Relaxed structures: CdHgZn2S4

A uniaxial stress strained CdHgZn2S4 along [010]. Positive strain is tensile. Indices refer to the conventional cell of the ordered crystal (Cm). The atoms and the rest of the lattice relaxed, so that the only stress is the imposed one.

CdHgZn2S4 (Cm), relaxed in r2SCAN:
{"group": "Cm", "cell": {"a": 14.683, "b": 3.963, "c": 6.947, "beta": 117.22}, "sites": [["Cd", "2a", 0.4942, 0.5, 0.3302], ["Hg", "2a", 0.2539, 0.5, 0.4238], ["S", "2a", 0.0602, 0.5, 0.2104], ["S", "2a", 0.0632, 0, 0.7403], ["S", "2a", 0.301, 0.5, 0.1127], ["S", "2a", 0.3238, 0, 0.6799], ["Zn", "2a", 0.0048, 0.5, 0.8394], ["Zn", "2a", 0.2449, 0, 0.9093]]}

CdHgZn2S4 (Cm), relaxed in PBEsol:
{"group": "Cm", "cell": {"a": 14.583, "b": 3.937, "c": 6.886, "beta": 117.3}, "sites": [["Cd", "2a", 0.4942, 0.5, 0.3298], ["Hg", "2a", 0.2542, 0.5, 0.4238], ["S", "2a", 0.0605, 0.5, 0.2115], ["S", "2a", 0.063, 0, 0.7401], ["S", "2a", 0.3012, 0.5, 0.1133], ["S", "2a", 0.3235, 0, 0.6793], ["Zn", "2a", 0.0047, 0.5, 0.839], ["Zn", "2a", 0.2448, 0, 0.9092]]}

CdHgZn2S4 (Cm), -1.5% uniaxial strain along [010], relaxed in r2SCAN:
{"group": "Cm", "cell": {"a": 14.737, "b": 3.904, "c": 6.992, "beta": 117.3}, "sites": [["Cd", "2a", 0.0063, 0, 0.6698], ["Hg", "2a", 0.247, 0, 0.577], ["S", "2a", 0.1757, 0.5, 0.3168], ["S", "2a", 0.1987, 0, 0.8838], ["S", "2a", 0.4363, 0.5, 0.2622], ["S", "2a", 0.4395, 0, 0.7924], ["Zn", "2a", 0.2551, 0.5, 0.0907], ["Zn", "2a", 0.4954, 0, 0.1613]]}

CdHgZn2S4 (Cm), -1.5% uniaxial strain along [010], relaxed in PBEsol:
{"group": "Cm", "cell": {"a": 14.637, "b": 3.878, "c": 6.931, "beta": 117.38}, "sites": [["Cd", "2a", 0.0062, 0, 0.6701], ["Hg", "2a", 0.2468, 0, 0.5771], ["S", "2a", 0.1759, 0.5, 0.3174], ["S", "2a", 0.1985, 0, 0.8832], ["S", "2a", 0.4365, 0.5, 0.2624], ["S", "2a", 0.4392, 0, 0.7912], ["Zn", "2a", 0.2552, 0.5, 0.091], ["Zn", "2a", 0.4956, 0, 0.1616]]}

CdHgZn2S4 (Cm), -0.75% uniaxial strain along [010], relaxed in r2SCAN:
{"group": "Cm", "cell": {"a": 14.71, "b": 3.934, "c": 6.97, "beta": 117.26}, "sites": [["Cd", "2a", 0.006, 0, 0.6698], ["Hg", "2a", 0.2465, 0, 0.5766], ["S", "2a", 0.176, 0.5, 0.3184], ["S", "2a", 0.1988, 0, 0.8855], ["S", "2a", 0.4366, 0.5, 0.261], ["S", "2a", 0.4397, 0, 0.791], ["Zn", "2a", 0.2551, 0.5, 0.0907], ["Zn", "2a", 0.4953, 0, 0.161]]}

CdHgZn2S4 (Cm), -0.75% uniaxial strain along [010], relaxed in PBEsol:
{"group": "Cm", "cell": {"a": 14.61, "b": 3.907, "c": 6.909, "beta": 117.34}, "sites": [["Cd", "2a", 0.494, 0.5, 0.3299], ["Hg", "2a", 0.2537, 0.5, 0.4234], ["S", "2a", 0.0606, 0.5, 0.2101], ["S", "2a", 0.0632, 0, 0.7388], ["S", "2a", 0.3014, 0.5, 0.115], ["S", "2a", 0.3238, 0, 0.681], ["Zn", "2a", 0.0045, 0.5, 0.8387], ["Zn", "2a", 0.2448, 0, 0.9091]]}

CdHgZn2S4 (Cm), +0.75% uniaxial strain along [010], relaxed in r2SCAN:
{"group": "Cm", "cell": {"a": 14.656, "b": 3.993, "c": 6.924, "beta": 117.18}, "sites": [["Cd", "2a", 0.4944, 0.5, 0.3302], ["Hg", "2a", 0.2544, 0.5, 0.4241], ["S", "2a", 0.06, 0.5, 0.2119], ["S", "2a", 0.063, 0, 0.7416], ["S", "2a", 0.3009, 0.5, 0.1109], ["S", "2a", 0.3235, 0, 0.6782], ["Zn", "2a", 0.0049, 0.5, 0.8399], ["Zn", "2a", 0.2449, 0, 0.9092]]}

CdHgZn2S4 (Cm), +0.75% uniaxial strain along [010], relaxed in PBEsol:
{"group": "Cm", "cell": {"a": 14.555, "b": 3.966, "c": 6.863, "beta": 117.26}, "sites": [["Cd", "2a", 0.4944, 0.5, 0.3298], ["Hg", "2a", 0.2546, 0.5, 0.4242], ["S", "2a", 0.0603, 0.5, 0.213], ["S", "2a", 0.0627, 0, 0.7413], ["S", "2a", 0.301, 0.5, 0.1114], ["S", "2a", 0.3233, 0, 0.6776], ["Zn", "2a", 0.0048, 0.5, 0.8395], ["Zn", "2a", 0.2447, 0, 0.9091]]}

CdHgZn2S4 (Cm), +1.5% uniaxial strain along [010], relaxed in r2SCAN:
{"group": "Cm", "cell": {"a": 14.628, "b": 4.023, "c": 6.9, "beta": 117.14}, "sites": [["Cd", "2a", 0.0054, 0, 0.6697], ["Hg", "2a", 0.2451, 0, 0.5756], ["S", "2a", 0.1767, 0.5, 0.3235], ["S", "2a", 0.1993, 0, 0.891], ["S", "2a", 0.4373, 0.5, 0.2571], ["S", "2a", 0.4401, 0, 0.7866], ["Zn", "2a", 0.2552, 0.5, 0.0909], ["Zn", "2a", 0.495, 0, 0.1596]]}

CdHgZn2S4 (Cm), +1.5% uniaxial strain along [010], relaxed in PBEsol:
{"group": "Cm", "cell": {"a": 14.527, "b": 3.996, "c": 6.839, "beta": 117.22}, "sites": [["Cd", "2a", 0.0053, 0, 0.6701], ["Hg", "2a", 0.2449, 0, 0.5755], ["S", "2a", 0.177, 0.5, 0.3242], ["S", "2a", 0.1991, 0, 0.8905], ["S", "2a", 0.4375, 0.5, 0.2573], ["S", "2a", 0.4398, 0, 0.7855], ["Zn", "2a", 0.2553, 0.5, 0.091], ["Zn", "2a", 0.4951, 0, 0.16]]}

CdHgZn2S4 (Cm), +1.5% uniaxial strain along [010], other dimensions held, relaxed in r2SCAN:
{"group": "Cm", "cell": {"a": 14.684, "b": 4.023, "c": 6.947, "beta": 117.22}, "sites": [["Cd", "2a", 0.0051, 0, 0.6696], ["Hg", "2a", 0.2452, 0, 0.5759], ["S", "2a", 0.177, 0.5, 0.3229], ["S", "2a", 0.1991, 0, 0.8896], ["S", "2a", 0.4373, 0.5, 0.258], ["S", "2a", 0.4401, 0, 0.7878], ["Zn", "2a", 0.2551, 0.5, 0.0905], ["Zn", "2a", 0.4952, 0, 0.1597]]}

CdHgZn2S4 (Cm), +1.5% uniaxial strain along [010], other dimensions held, relaxed in PBEsol:
{"group": "Cm", "cell": {"a": 14.583, "b": 3.996, "c": 6.886, "beta": 117.3}, "sites": [["Cd", "2a", 0.0051, 0, 0.67], ["Hg", "2a", 0.245, 0, 0.5757], ["S", "2a", 0.1772, 0.5, 0.3236], ["S", "2a", 0.1989, 0, 0.889], ["S", "2a", 0.4375, 0.5, 0.2582], ["S", "2a", 0.4399, 0, 0.7867], ["Zn", "2a", 0.2551, 0.5, 0.0905], ["Zn", "2a", 0.4953, 0, 0.1602]]}
